Relaxed structures: GdBiO3

One point defect at a time was put into GdBiO3: O vacancy (site 2 of 4); O vacancy (site 4 of 4); Gd vacancy. The perfect cell has 30 atoms. Its lattice was held, and the atoms relaxed.

GdBiO3 (Cm), spin-polarized, relaxed in r2SCAN:
{"group": "Cm", "cell": {"a": 8.934, "b": 8.694, "c": 4.452, "beta": 90.54}, "sites": [["Bi", "2a", 0.1857, 0, 0.4796], ["Bi", "2a", 0.2119, 0.5, 0.3557], ["Gd", "4b", 0.4985, 0.2559, 0.9957], ["O", "2a", 0.1059, 0, 0.0145], ["O", "2a", 0.496, 0, 0.1398], ["O", "4b", 0.033, 0.1858, 0.5033], ["O", "4b", 0.2578, 0.3201, 0.0561]]}

A neutral O vacancy (site 2 of 4) in GdBiO3 (Cm), 30-atom cell, spin-polarized, relaxed in PBEsol:
29
Lattice="-4.4204 -4.315 -4.4395 -4.4204 4.315 -4.4395 8.8487 0 -4.3964" pbc="T T T"
Bi 1.634 0 -10.935
Bi -2.518 0 -10.369
O -4.499 0 -9.495
O 2.289 -2.733 -9.218
O 2.289 2.733 -9.218
O -2.139 -1.543 -8.971
O -2.139 1.543 -8.971
O -7.888 0 -8.943
O 0.971 0 -8.854
Gd 0.002 -2.112 -8.794
Gd 0.002 2.112 -8.794
O -4.142 -2.731 -6.697
O -4.142 2.731 -6.697
O 4.637 -2.731 -6.63
O 0.499 -1.734 -6.642
O 0.499 1.734 -6.642
O 4.637 2.731 -6.63
Bi 1.757 0 -6.527
Bi 6.234 0 -6.09
Bi -2.609 0 -6.023
O 4.34 0 -5.021
O -2.228 -1.596 -4.588
O -2.228 1.596 -4.588
Gd -4.398 -2.304 -4.45
O 0.96 0 -4.486
Gd -4.398 2.304 -4.45
Gd -0.054 -2.104 -4.446
Gd -0.054 2.104 -4.446
Bi 1.676 0 -2.237

A neutral O vacancy (site 2 of 4) in GdBiO3 (Cm), 30-atom cell, spin-polarized, relaxed in r2SCAN:
29
Lattice="-4.4792 -4.3469 -4.4814 -4.4792 4.3469 -4.4814 8.9214 0 -4.3932" pbc="T T T"
Bi 1.613 0 -10.996
Bi -2.582 0 -10.443
O -4.538 0 -9.551
O 2.293 -2.764 -9.224
O 2.293 2.764 -9.224
O -2.187 -1.564 -9.091
O -2.187 1.564 -9.091
O -8.001 0 -9.046
Gd -0.035 -2.121 -8.851
O 0.952 0 -8.928
Gd -0.035 2.121 -8.851
O -4.21 -2.766 -6.756
O -4.21 2.766 -6.756
O 4.698 -2.762 -6.654
O 0.434 -1.698 -6.686
O 0.434 1.698 -6.686
O 4.698 2.762 -6.654
Bi 1.708 0 -6.566
Bi -2.681 0 -6.036
Bi 6.305 0 -6.042
O 4.413 0 -5.007
O -2.258 -1.61 -4.64
O -2.258 1.61 -4.64
Gd -4.448 -2.323 -4.482
Gd -0.076 -2.119 -4.473
O 0.945 0 -4.517
Gd -0.076 2.119 -4.473
Gd -4.448 2.323 -4.482
Bi 1.653 0 -2.255

A neutral O vacancy (site 4 of 4) in GdBiO3 (Cm), 30-atom cell, spin-polarized, relaxed in PBEsol:
29
Lattice="-4.4204 -4.315 -4.4395 -4.4204 4.315 -4.4395 8.8487 0 -4.3964" pbc="T T T"
Bi 1.676 -0.007 -10.975
Bi -2.585 -0.106 -10.58
O -4.509 0.005 -9.589
O -2.146 1.575 -9.314
O 2.223 -2.804 -9.215
O -2.143 -1.578 -9.166
O 2.269 2.739 -9.032
Gd -0.018 -2.117 -8.86
O 0.929 -0.006 -8.904
O -7.844 0.054 -8.891
Gd 4.272 -2.259 -8.809
Gd -0.036 2.071 -8.819
O 4.863 -2.582 -6.652
O 0.241 -1.587 -6.654
O 4.603 2.811 -6.664
O -4.299 2.87 -6.662
O -3.933 -2.536 -6.605
O 0.323 1.678 -6.635
Bi 1.663 0.015 -6.539
Bi 6.222 -0.159 -6.066
Bi -2.457 -0.199 -5.841
O 4.317 -0.038 -5.042
O -4.423 -0.081 -4.759
O -2.135 1.624 -4.628
O 0.958 0.005 -4.455
Gd 0.163 -2.148 -4.395
Gd -0.002 2.133 -4.37
Gd -4.392 2.176 -4.45
Bi 1.693 0.005 -2.08

A neutral O vacancy (site 4 of 4) in GdBiO3 (Cm), 30-atom cell, spin-polarized, relaxed in r2SCAN:
29
Lattice="-4.4792 -4.3469 -4.4814 -4.4792 4.3469 -4.4814 8.9214 0 -4.3932" pbc="T T T"
Bi 1.618 -0.007 -11.052
Bi -2.625 -0.062 -10.604
O -4.543 0.015 -9.638
O -2.193 1.59 -9.333
O 2.212 -2.831 -9.25
O -2.191 -1.568 -9.232
O 2.263 2.757 -9.136
O 0.899 -0.012 -8.977
O -7.964 0.056 -8.995
Gd -0.058 -2.128 -8.909
Gd -0.059 2.089 -8.872
Gd 4.272 -2.274 -8.848
O 4.816 -2.67 -6.68
O -4.047 -2.601 -6.673
O 0.266 -1.607 -6.698
O 0.294 1.647 -6.681
O 4.658 2.805 -6.697
O -4.323 2.893 -6.724
Bi 1.644 0.015 -6.587
Bi 6.263 -0.118 -6.064
Bi -2.497 -0.176 -5.846
O 4.375 -0.035 -5.047
O -4.461 -0.08 -4.782
O -2.168 1.637 -4.653
O 0.962 0.01 -4.506
Gd -4.458 2.195 -4.499
Gd 0.144 -2.146 -4.417
Gd -0.018 2.15 -4.409
Bi 1.674 0.022 -2.099

A neutral Gd vacancy in GdBiO3 (Cm), 30-atom cell, spin-polarized, relaxed in PBEsol:
29
Lattice="-4.4204 -4.315 -4.4395 -4.4204 4.315 -4.4395 8.8487 0 -4.3964" pbc="T T T"
Bi 1.798 0.017 -10.849
O -2.537 1.056 -9.542
Gd -0.62 2.143 -9.11
Gd -0.1 -2.148 -8.855
O 0.706 0.06 -8.897
O 2.387 -2.78 -8.79
O -7.787 -0.056 -8.62
Gd 4.504 2.099 -8.632
O 2.383 2.863 -8.517
O 0.091 1.988 -6.972
Bi 1.511 0.444 -6.86
O 4.996 -2.49 -6.576
O 5.104 2.477 -6.492
O -4.566 2.93 -6.472
Bi 1.332 3.803 -6.519
O -3.483 -2.792 -6.391
O -0.014 -0.951 -6.406
Bi -2.45 -0.031 -6.09
O -0.671 -3.946 -5.854
Bi 6.488 -0.096 -5.74
O 2.34 2.35 -5.383
O -2.285 1.966 -5.266
O -4.462 -0.006 -5.059
O 4.476 -0.019 -4.91
Gd -4.259 -2.191 -4.371
Gd 0.024 -2.03 -4.43
O -2.03 -1.121 -4.371
O 1.971 -0.965 -3.817
Bi 1.767 -0.364 -1.809

A neutral Gd vacancy in GdBiO3 (Cm), 30-atom cell, spin-polarized, relaxed in r2SCAN:
29
Lattice="-4.4792 -4.3469 -4.4814 -4.4792 4.3469 -4.4814 8.9214 0 -4.3932" pbc="T T T"
Bi 1.713 -0.008 -10.967
O -5.175 0.3 -10.302
O -2.561 1.04 -9.635
Gd -0.634 2.173 -9.176
O 0.681 0.073 -8.958
O 2.392 -2.701 -8.932
Gd -0.185 -2.139 -8.891
O -7.927 -0.067 -8.721
Gd 4.454 2.138 -8.684
O 2.34 2.977 -8.547
Bi 1.494 0.399 -6.963
O 0.088 1.954 -7.011
O 4.977 -2.573 -6.636
O -3.489 -2.877 -6.459
O 0.054 -1.027 -6.485
O 5.008 2.562 -6.524
O -4.573 2.896 -6.54
Bi 1.291 3.782 -6.458
Bi -2.484 0.054 -6.092
Bi 6.513 -0.014 -5.721
O 2.283 2.374 -5.32
O -2.309 2.005 -5.23
O -4.448 0.014 -5.085
O 4.514 0.017 -4.949
Gd -4.289 -2.201 -4.452
O -2.02 -1.123 -4.457
Gd 0.03 -2.043 -4.444
O 2.024 -1.013 -3.786
Bi 1.792 -0.405 -1.797
